Relaxed structures: PbGeO4

In PbGeO4, every Ge atom was replaced by Si or Ti. Each began in the structure of PbGeO4, and the atoms and the lattice relaxed within its symmetry.

PbGeO4 (Cmmm), relaxed in LDA (VASP):
{"group": "Cmmm", "cell": {"a": 6.564, "b": 6.684, "c": 3.127}, "sites": [["Ge", "2c", 0, 0.5, 0.5], ["O", "4h", 0.218, 0, 0.5], ["O", "4i", 0, 0.3236, 0], ["Pb", "2a", 0, 0, 0]]}

PbSiO4 (Cmmm), unstable to distortion according to a learned potential, relaxed in LDA (VASP):
{"group": "Cmmm", "cell": {"a": 6.414, "b": 6.565, "c": 3.015}, "sites": [["O", "4h", 0.2299, 0, 0.5], ["O", "4i", 0, 0.3292, 0], ["Pb", "2a", 0, 0, 0], ["Si", "2c", 0, 0.5, 0.5]]}

PbTiO4 (Cmmm), unstable to distortion according to a learned potential, relaxed in LDA (VASP):
{"group": "Cmmm", "cell": {"a": 6.739, "b": 6.762, "c": 3.13}, "sites": [["O", "4h", 0.2131, 0, 0.5], ["O", "4i", 0, 0.3215, 0], ["Pb", "2a", 0, 0, 0], ["Ti", "2c", 0, 0.5, 0.5]]}

PbTiO4 (Cmmm), held on the lattice of PbGeO4, relaxed in LDA (VASP):
{"group": "Cmmm", "cell": {"a": 6.565, "b": 6.684, "c": 3.127}, "sites": [["O", "4h", 0.2123, 0, 0.5], ["O", "4i", 0, 0.3206, 0], ["Pb", "2a", 0, 0, 0], ["Ti", "2c", 0, 0.5, 0.5]]}
